Relaxed structures: InGa4As4Sb

In InGa4As4Sb, every As atom was replaced by N or P. Each began in the structure of InGa4As4Sb, and the atoms and the lattice relaxed within its symmetry.

InGa4As4Sb (R3m), relaxed in r2SCAN (our DFT code):
{"group": "R3m", "cell": {"a": 4.126, "c": 51.04}, "sites": [["As", "3a", 0, 0, 0.1476], ["As", "3a", 0, 0, 0.3543], ["As", "3a", 0, 0, 0.5442], ["As", "3a", 0, 0, 0.7509], ["Ga", "3a", 0, 0, 0.0059], ["Ga", "3a", 0, 0, 0.1957], ["Ga", "3a", 0, 0, 0.4025], ["Ga", "3a", 0, 0, 0.7991], ["In", "3a", 0, 0, 0.5955], ["Sb", "3a", 0, 0, 0.9542]]}

InGa4As4Sb (R3m), relaxed in PBEsol (our DFT code):
{"group": "R3m", "cell": {"a": 4.111, "c": 51.012}, "sites": [["As", "3a", 0, 0, 0.249], ["As", "3a", 0, 0, 0.4559], ["As", "3a", 0, 0, 0.6457], ["As", "3a", 0, 0, 0.8525], ["Ga", "3a", 0, 0, 0.2009], ["Ga", "3a", 0, 0, 0.5974], ["Ga", "3a", 0, 0, 0.8043], ["Ga", "3a", 0, 0, 0.9939], ["In", "3a", 0, 0, 0.4048], ["Sb", "3a", 0, 0, 0.0457]]}

InGa4As4Sb (R3m), relaxed in LDA (CP2K):
{"group": "R3m", "cell": {"a": 4.085, "c": 50.62}, "sites": [["As", "3a", 0, 0, 0.2491], ["As", "3a", 0, 0, 0.4558], ["As", "3a", 0, 0, 0.6458], ["As", "3a", 0, 0, 0.8524], ["Ga", "3a", 0, 0, 0.2008], ["Ga", "3a", 0, 0, 0.5974], ["Ga", "3a", 0, 0, 0.8042], ["Ga", "3a", 0, 0, 0.994], ["In", "3a", 0, 0, 0.4046], ["Sb", "3a", 0, 0, 0.0458]]}

InGa4N4Sb (R3m), relaxed in r2SCAN (our DFT code):
{"group": "R3m", "cell": {"a": 3.183, "c": 51.234}, "sites": [["Ga", "3a", 0, 0, 0.2048], ["Ga", "3a", 0, 0, 0.5888], ["Ga", "3a", 0, 0, 0.8208], ["Ga", "3a", 0, 0, 0.9733], ["In", "3a", 0, 0, 0.4319], ["N", "3a", 0, 0, 0.243], ["N", "3a", 0, 0, 0.4752], ["N", "3a", 0, 0, 0.627], ["N", "3a", 0, 0, 0.859], ["Sb", "3a", 0, 0, 0.0261]]}

InGa4N4Sb (R3m), relaxed in PBEsol (our DFT code):
{"group": "R3m", "cell": {"a": 3.179, "c": 50.194}, "sites": [["Ga", "3a", 0, 0, 0.025], ["Ga", "3a", 0, 0, 0.1807], ["Ga", "3a", 0, 0, 0.4106], ["Ga", "3a", 0, 0, 0.7956], ["In", "3a", 0, 0, 0.5707], ["N", "3a", 0, 0, 0.1416], ["N", "3a", 0, 0, 0.3716], ["N", "3a", 0, 0, 0.5265], ["N", "3a", 0, 0, 0.7566], ["Sb", "3a", 0, 0, 0.9711]]}

InGa4N4Sb (R3m), relaxed in LDA (CP2K):
{"group": "R3m", "cell": {"a": 3.165, "c": 50.001}, "sites": [["Ga", "3a", 0, 0, 0.2044], ["Ga", "3a", 0, 0, 0.5895], ["Ga", "3a", 0, 0, 0.8193], ["Ga", "3a", 0, 0, 0.975], ["In", "3a", 0, 0, 0.4294], ["N", "3a", 0, 0, 0.2434], ["N", "3a", 0, 0, 0.4736], ["N", "3a", 0, 0, 0.6284], ["N", "3a", 0, 0, 0.8584], ["Sb", "3a", 0, 0, 0.0286]]}

InGa4P4Sb (R3m), relaxed in r2SCAN (our DFT code):
{"group": "R3m", "cell": {"a": 3.987, "c": 49.774}, "sites": [["Ga", "3a", 0, 0, 0.2011], ["Ga", "3a", 0, 0, 0.5966], ["Ga", "3a", 0, 0, 0.8055], ["Ga", "3a", 0, 0, 0.9921], ["In", "3a", 0, 0, 0.4065], ["P", "3a", 0, 0, 0.2486], ["P", "3a", 0, 0, 0.4573], ["P", "3a", 0, 0, 0.6443], ["P", "3a", 0, 0, 0.853], ["Sb", "3a", 0, 0, 0.0451]]}

InGa4P4Sb (R3m), relaxed in PBEsol (our DFT code):
{"group": "R3m", "cell": {"a": 3.959, "c": 49.883}, "sites": [["Ga", "3a", 0, 0, 0.2011], ["Ga", "3a", 0, 0, 0.5965], ["Ga", "3a", 0, 0, 0.8058], ["Ga", "3a", 0, 0, 0.9915], ["In", "3a", 0, 0, 0.4072], ["P", "3a", 0, 0, 0.2485], ["P", "3a", 0, 0, 0.4576], ["P", "3a", 0, 0, 0.644], ["P", "3a", 0, 0, 0.853], ["Sb", "3a", 0, 0, 0.0448]]}

InGa4P4Sb (R3m), relaxed in LDA (CP2K):
{"group": "R3m", "cell": {"a": 3.936, "c": 49.482}, "sites": [["Ga", "3a", 0, 0, 0.2011], ["Ga", "3a", 0, 0, 0.5965], ["Ga", "3a", 0, 0, 0.8057], ["Ga", "3a", 0, 0, 0.9917], ["In", "3a", 0, 0, 0.407], ["P", "3a", 0, 0, 0.2486], ["P", "3a", 0, 0, 0.4575], ["P", "3a", 0, 0, 0.6441], ["P", "3a", 0, 0, 0.853], ["Sb", "3a", 0, 0, 0.0449]]}

InGa4P4Sb (R3m), held on the lattice of InGa4As4Sb, relaxed in r2SCAN (our DFT code):
{"group": "R3m", "cell": {"a": 4.126, "c": 51.026}, "sites": [["Ga", "3a", 0, 0, 0.0076], ["Ga", "3a", 0, 0, 0.1947], ["Ga", "3a", 0, 0, 0.4033], ["Ga", "3a", 0, 0, 0.799], ["In", "3a", 0, 0, 0.594], ["P", "3a", 0, 0, 0.1472], ["P", "3a", 0, 0, 0.3556], ["P", "3a", 0, 0, 0.543], ["P", "3a", 0, 0, 0.7515], ["Sb", "3a", 0, 0, 0.9541]]}

InGa4P4Sb (R3m), held on the lattice of InGa4As4Sb, relaxed in PBEsol (our DFT code):
{"group": "R3m", "cell": {"a": 4.113, "c": 50.972}, "sites": [["Ga", "3a", 0, 0, 0.0081], ["Ga", "3a", 0, 0, 0.1945], ["Ga", "3a", 0, 0, 0.4035], ["Ga", "3a", 0, 0, 0.799], ["In", "3a", 0, 0, 0.5934], ["P", "3a", 0, 0, 0.1471], ["P", "3a", 0, 0, 0.3558], ["P", "3a", 0, 0, 0.5427], ["P", "3a", 0, 0, 0.7515], ["Sb", "3a", 0, 0, 0.9543]]}

InGa4P4Sb (R3m), held on the lattice of InGa4As4Sb, relaxed in LDA (CP2K):
{"group": "R3m", "cell": {"a": 4.087, "c": 50.587}, "sites": [["Ga", "3a", 0, 0, 0.008], ["Ga", "3a", 0, 0, 0.1946], ["Ga", "3a", 0, 0, 0.4035], ["Ga", "3a", 0, 0, 0.7991], ["In", "3a", 0, 0, 0.5935], ["P", "3a", 0, 0, 0.1472], ["P", "3a", 0, 0, 0.3557], ["P", "3a", 0, 0, 0.5428], ["P", "3a", 0, 0, 0.7515], ["Sb", "3a", 0, 0, 0.9542]]}
